Relaxed structures: HfSnPt2Se8

One point defect at a time was put into HfSnPt2Se8: Se vacancy (site 1 of 4); Se vacancy (site 2 of 4); Hf-on-Pt antisite. The perfect cell has 24 atoms. Its lattice was held, and the atoms relaxed.

HfSnPt2Se8 (C2/m), relaxed in r2SCAN+rVV10 (our DFT code):
{"group": "C2/m", "cell": {"a": 23.787, "b": 3.745, "c": 6.566, "beta": 105.88}, "sites": [["Hf", "2d", 0, 0.5, 0.5], ["Pt", "4i", 0.25, 0, 0.2504], ["Se", "4i", 0.0691, 0, 0.4096], ["Se", "4i", 0.0692, 0.5, 0.8977], ["Se", "4i", 0.1942, 0, 0.8623], ["Se", "4i", 0.1943, 0.5, 0.3629], ["Sn", "2a", 0, 0, 0]]}

HfSnPt2Se8 (C2/m), relaxed in rVV10 (our DFT code):
{"group": "C2/m", "cell": {"a": 23.474, "b": 3.829, "c": 6.735, "beta": 106.63}, "sites": [["Hf", "2d", 0, 0.5, 0.5], ["Pt", "4i", 0.2499, 0, 0.2506], ["Se", "4i", 0.0711, 0, 0.4154], ["Se", "4i", 0.0719, 0.5, 0.8946], ["Se", "4i", 0.1924, 0, 0.8604], ["Se", "4i", 0.1925, 0.5, 0.3609], ["Sn", "2a", 0, 0, 0]]}

HfSnPt2Se8 (C2/m), relaxed in optB88-vdW (CP2K):
{"group": "C2/m", "cell": {"a": 23.854, "b": 3.812, "c": 6.698, "beta": 106.28}, "sites": [["Hf", "2d", 0, 0.5, 0.5], ["Pt", "4i", 0.2499, 0, 0.2505], ["Se", "4i", 0.0696, 0, 0.4155], ["Se", "4i", 0.0705, 0.5, 0.8929], ["Se", "4i", 0.1933, 0.5, 0.3617], ["Se", "4i", 0.1933, 0, 0.8613], ["Sn", "2a", 0, 0, 0]]}

A neutral Se vacancy (site 1 of 4) in HfSnPt2Se8 (C2/m), 24-atom cell, relaxed in r2SCAN+rVV10 (our DFT code):
23
Lattice="0 7.4903 0 1.6392 3.7452 -6.3585 -10.2648 -1.8726 -6.0072" pbc="T T T"
Se -7.401 3.758 -10.898
Se -7.387 7.48 -10.904
Hf -9.432 0.008 -9.189
Hf -9.443 3.739 -9.188
Se -4.841 5.603 -9.16
Se -4.844 9.375 -9.16
Se -8.207 1.876 -7.757
Pt -3.821 3.744 -7.804
Se -8.175 5.616 -7.782
Pt -3.897 7.489 -7.767
Se -2.966 1.894 -6.379
Se -2.968 5.594 -6.379
Sn 1.565 7.492 -6.364
Se -5.663 7.489 -5.955
Pt -4.659 1.83 -4.551
Se -0.453 3.744 -4.59
Pt -4.66 5.657 -4.551
Se -0.492 7.493 -4.56
Se -3.69 -0.001 -3.189
Se -3.769 3.744 -3.23
Se -1.281 1.855 -1.515
Se -1.287 5.639 -1.514
Sn -0.013 0.001 -0.012

A neutral Se vacancy (site 1 of 4) in HfSnPt2Se8 (C2/m), 24-atom cell, relaxed in rVV10 (our DFT code):
23
Lattice="0 7.6578 0 1.6752 3.8289 -6.5232 -10.057 -1.9145 -6.0511" pbc="T T T"
Se -7.145 3.847 -11.036
Se -7.128 7.644 -11.048
Hf -9.202 3.818 -9.299
Se -4.718 5.722 -9.347
Hf -9.183 7.669 -9.306
Se -4.723 9.591 -9.347
Pt -3.684 3.827 -7.953
Se -7.968 1.917 -7.857
Se -7.926 5.742 -7.889
Pt -3.776 7.656 -7.919
Se -2.836 1.938 -6.499
Sn 1.651 3.831 -6.529
Se -2.838 5.718 -6.498
Sn 1.569 7.659 -6.52
Se -5.563 7.657 -6.05
Se -0.449 3.829 -4.671
Pt -4.545 1.872 -4.623
Pt -4.547 5.783 -4.623
Se -0.502 7.66 -4.628
Se -3.66 3.829 -3.274
Se -3.531 -0.001 -3.217
Se -1.306 1.886 -1.603
Se -1.314 5.775 -1.599

A neutral Se vacancy (site 1 of 4) in HfSnPt2Se8 (C2/m), 24-atom cell, relaxed in optB88-vdW (CP2K):
23
Lattice="0 7.6241 0 1.6652 3.812 -6.4876 -10.258 -1.906 -6.0854" pbc="T T T"
Se -7.365 3.829 -11.036
Se -7.348 7.61 -11.043
Hf -9.407 0.008 -9.322
Hf -9.424 3.799 -9.322
Se -4.825 5.701 -9.327
Se -4.828 9.547 -9.327
Se -8.178 1.908 -7.897
Pt -3.787 3.812 -7.943
Se -8.142 5.713 -7.928
Pt -3.872 7.624 -7.908
Se -2.922 1.927 -6.493
Sn 1.641 3.813 -6.494
Se -2.923 5.697 -6.492
Sn 1.563 7.626 -6.486
Se -5.666 7.625 -6.056
Pt -4.643 1.865 -4.63
Se -0.461 3.809 -4.641
Pt -4.645 5.759 -4.63
Se -0.509 7.626 -4.603
Se -3.744 3.813 -3.281
Se -3.631 0.001 -3.233
Se -1.308 1.88 -1.594
Se -1.315 5.746 -1.592

A neutral Se vacancy (site 2 of 4) in HfSnPt2Se8 (C2/m), 24-atom cell, relaxed in r2SCAN+rVV10 (our DFT code):
23
Lattice="0 7.4903 0 1.6392 3.7452 -6.3585 -10.2648 -1.8726 -6.0072" pbc="T T T"
Se -7.406 3.703 -10.807
Se -7.405 7.528 -10.804
Se -4.916 5.622 -9.129
Se -4.94 9.361 -9.097
Se -8.214 5.615 -7.883
Pt -3.974 3.746 -7.738
Pt -3.959 7.493 -7.735
Sn -9.23 1.871 -6.505
Se -2.995 1.882 -6.363
Se -3.017 5.612 -6.345
Sn -10.236 5.615 -6.009
Se -5.746 7.511 -5.954
Se -5.753 3.728 -5.948
Pt -4.769 1.874 -4.556
Pt -4.811 5.619 -4.558
Se -0.651 7.489 -4.607
Se -0.466 3.743 -4.527
Hf 0.634 5.779 -3.327
Hf 0.635 9.199 -3.326
Se -3.829 -0.01 -3.162
Se -3.824 3.758 -3.172
Se -1.076 2.029 -1.341
Se -1.075 5.458 -1.343

A neutral Se vacancy (site 2 of 4) in HfSnPt2Se8 (C2/m), 24-atom cell, relaxed in rVV10 (our DFT code):
23
Lattice="0 7.6578 0 1.6752 3.8289 -6.5232 -10.057 -1.9145 -6.0511" pbc="T T T"
Se -7.086 3.629 -10.756
Se -7.087 7.854 -10.76
Se -4.785 5.744 -9.294
Se -4.788 9.575 -9.234
Se -8.005 5.748 -7.997
Pt -3.806 3.833 -7.867
Pt -3.815 7.656 -7.863
Se -2.839 1.918 -6.459
Se -2.866 5.743 -6.436
Se -5.65 3.804 -6.061
Sn -9.4 1.913 -6.041
Se -5.652 7.685 -6.05
Se -0.315 7.655 -5.109
Pt -4.655 1.917 -4.617
Se -0.475 3.829 -4.636
Pt -4.705 5.744 -4.618
Hf 0.664 5.914 -3.483
Hf 0.659 9.399 -3.482
Se -3.682 -0.01 -3.21
Se -3.698 3.842 -3.197
Se -1.151 1.971 -1.59
Se -1.134 5.677 -1.584
Sn 0.002 7.658 -0.071

A neutral Se vacancy (site 2 of 4) in HfSnPt2Se8 (C2/m), 24-atom cell, relaxed in optB88-vdW (CP2K):
23
Lattice="0 7.6241 0 1.6652 3.812 -6.4876 -10.258 -1.906 -6.0854" pbc="T T T"
Se -7.361 3.738 -10.887
Se -7.365 7.704 -10.891
Se -4.919 5.716 -9.296
Se -4.943 9.523 -9.258
Se -8.203 5.727 -8.054
Pt -3.963 3.807 -7.878
Pt -3.949 7.62 -7.874
Sn -9.056 1.907 -6.509
Se -2.967 1.912 -6.481
Se -2.99 5.704 -6.458
Sn -10.238 5.721 -6.104
Se -5.763 7.638 -6.054
Se -5.771 3.788 -6.049
Se -0.663 7.631 -4.744
Pt -4.769 1.901 -4.63
Se -0.487 3.82 -4.592
Pt -4.813 5.713 -4.629
Hf 0.618 5.912 -3.435
Hf 0.614 9.356 -3.433
Se -3.812 -0.015 -3.205
Se -3.81 3.817 -3.216
Se -1.037 2.116 -1.398
Se -1.026 5.511 -1.397

A neutral Hf-on-Pt antisite in HfSnPt2Se8 (C2/m), 24-atom cell, relaxed in r2SCAN+rVV10 (our DFT code):
24
Lattice="0 7.4903 0 1.6392 3.7452 -6.3585 -10.2648 -1.8726 -6.0072" pbc="T T T"
Se -7.379 3.729 -10.901
Se -7.414 7.561 -10.919
Se -5.076 5.72 -9.303
Hf -9.42 3.771 -9.171
Hf -9.411 7.49 -9.165
Se -4.9 9.256 -9.204
Hf -3.884 3.952 -7.85
Se -8.14 1.887 -7.776
Pt -3.909 7.428 -7.769
Se -8.196 5.631 -7.732
Se -2.933 1.776 -6.349
Sn 1.528 3.763 -6.349
Se -2.776 5.697 -6.26
Sn -10.232 1.897 -5.997
Se -5.677 7.432 -5.972
Se -5.779 3.688 -5.914
Pt -4.733 1.815 -4.588
Pt -4.705 5.563 -4.592
Se -0.378 7.511 -4.571
Se -0.484 3.762 -4.532
Se -3.584 -0.059 -3.285
Se -3.768 3.688 -3.205
Se -1.256 1.916 -1.491
Se -1.265 5.608 -1.498

A neutral Hf-on-Pt antisite in HfSnPt2Se8 (C2/m), 24-atom cell, relaxed in rVV10 (our DFT code):
24
Lattice="0 7.6578 0 1.6752 3.8289 -6.5232 -10.057 -1.9145 -6.0511" pbc="T T T"
Sn -8.345 5.778 -12.543
Se -7.173 7.764 -11.058
Se -7.127 3.799 -11.044
Se -4.933 5.824 -9.493
Se -4.746 9.478 -9.385
Hf -9.18 3.86 -9.284
Hf -9.171 7.65 -9.268
Se -7.891 1.931 -7.888
Hf -3.771 4.065 -7.93
Pt -3.764 7.587 -7.931
Se -7.963 5.758 -7.825
Se -2.779 1.82 -6.485
Sn 1.5 3.853 -6.511
Se -2.6 5.825 -6.384
Se -5.57 7.591 -6.088
Se -5.695 3.753 -6.032
Pt -4.61 1.844 -4.675
Pt -4.587 5.674 -4.684
Se -0.491 3.849 -4.598
Se -0.363 7.687 -4.64
Se -3.505 -0.075 -3.311
Se -3.635 3.762 -3.259
Se -1.277 1.981 -1.574
Se -1.286 5.723 -1.576

A neutral Hf-on-Pt antisite in HfSnPt2Se8 (C2/m), 24-atom cell, relaxed in optB88-vdW (CP2K):
24
Lattice="0 7.6241 0 1.6652 3.812 -6.4876 -10.258 -1.906 -6.0854" pbc="T T T"
Sn -8.565 5.748 -12.544
Se -7.372 7.712 -11.055
Se -7.335 3.789 -11.041
Se -5.035 5.789 -9.463
Se -4.863 9.439 -9.37
Hf -9.384 3.845 -9.299
Hf -9.384 7.621 -9.3
Se -8.103 1.921 -7.92
Hf -3.876 4.029 -7.9
Se -8.16 5.738 -7.871
Pt -3.874 7.556 -7.922
Se -2.876 1.812 -6.477
Sn 1.514 3.833 -6.475
Se -2.706 5.8 -6.383
Se -5.681 7.561 -6.093
Se -5.815 3.744 -6.036
Pt -4.719 1.842 -4.683
Pt -4.693 5.654 -4.693
Se -0.489 3.835 -4.575
Se -0.385 7.648 -4.61
Se -3.613 -0.066 -3.326
Se -3.738 3.749 -3.274
Se -1.274 1.963 -1.568
Se -1.281 5.704 -1.571
